Relaxed structures: TaTe2

In TaTe2, one Te atom in 16 was replaced by P, As or Se. All runs used one cell of 24 atoms, in which the atoms and the lattice relaxed.

P substituting for Te in TaTe2 (P63/mmc), 1 in 16, relaxed in PBE+D3(BJ) (GPAW) (doubtful: the cells may differ in a second way, such as a distortion that only some of them made, so their differences needn't come from the stated change):
{"group": "P3m1", "cell": {"a": 7.262, "c": 12.958}, "sites": [["P", "1a", 0, 0, 0.1263], ["Ta", "1b", "1/3", "2/3", 0.2452], ["Ta", "1b", "1/3", "2/3", 0.7559], ["Ta", "3d", 0.3086, 0.1543, 0.2423], ["Ta", "3d", 0.3134, 0.1567, 0.7518], ["Te", "1a", 0, 0, 0.3963], ["Te", "1c", "2/3", "1/3", 0.6191], ["Te", "1c", "2/3", "1/3", 0.8833], ["Te", "3d", 0.1656, 0.3311, 0.8974], ["Te", "3d", 0.169, 0.338, 0.6101], ["Te", "3d", 0.5014, 0.0029, 0.3825], ["Te", "3d", 0.5016, 0.0031, 0.1072]]}

As substituting for Te in TaTe2 (P63/mmc), 1 in 16, relaxed in PBE+D3(BJ) (GPAW) (doubtful: the cells may differ in a second way, such as a distortion that only some of them made, so their differences needn't come from the stated change):
{"group": "P3m1", "cell": {"a": 7.263, "c": 12.971}, "sites": [["As", "1a", 0, 0, 0.1157], ["Ta", "1b", "1/3", "2/3", 0.2468], ["Ta", "1b", "1/3", "2/3", 0.755], ["Ta", "3d", 0.3133, 0.1566, 0.244], ["Ta", "3d", 0.3148, 0.1574, 0.7518], ["Te", "1a", 0, 0, 0.3948], ["Te", "1c", "2/3", "1/3", 0.6188], ["Te", "1c", "2/3", "1/3", 0.8842], ["Te", "3d", 0.1657, 0.3315, 0.8966], ["Te", "3d", 0.1686, 0.3373, 0.61], ["Te", "3d", 0.5013, 0.0027, 0.1083], ["Te", "3d", 0.5015, 0.0031, 0.3843]]}

Se substituting for Te in TaTe2 (P63/mmc), 1 in 16, relaxed in PBE+D3(BJ) (GPAW) (doubtful: the cells may differ in a second way, such as a distortion that only some of them made, so their differences needn't come from the stated change):
{"group": "P3m1", "cell": {"a": 7.266, "c": 13.038}, "sites": [["Se", "1a", 0, 0, 0.1165], ["Ta", "1b", "1/3", "2/3", 0.2466], ["Ta", "1b", "1/3", "2/3", 0.7536], ["Ta", "3d", 0.3098, 0.1549, 0.2465], ["Ta", "3d", 0.3129, 0.1565, 0.7509], ["Te", "1a", 0, 0, 0.3967], ["Te", "1c", "2/3", "1/3", 0.6192], ["Te", "1c", "2/3", "1/3", 0.8817], ["Te", "3d", 0.1668, 0.3336, 0.8947], ["Te", "3d", 0.1687, 0.3373, 0.6094], ["Te", "3d", 0.5016, 0.0032, 0.3833], ["Te", "3d", 0.502, 0.0041, 0.1103]]}
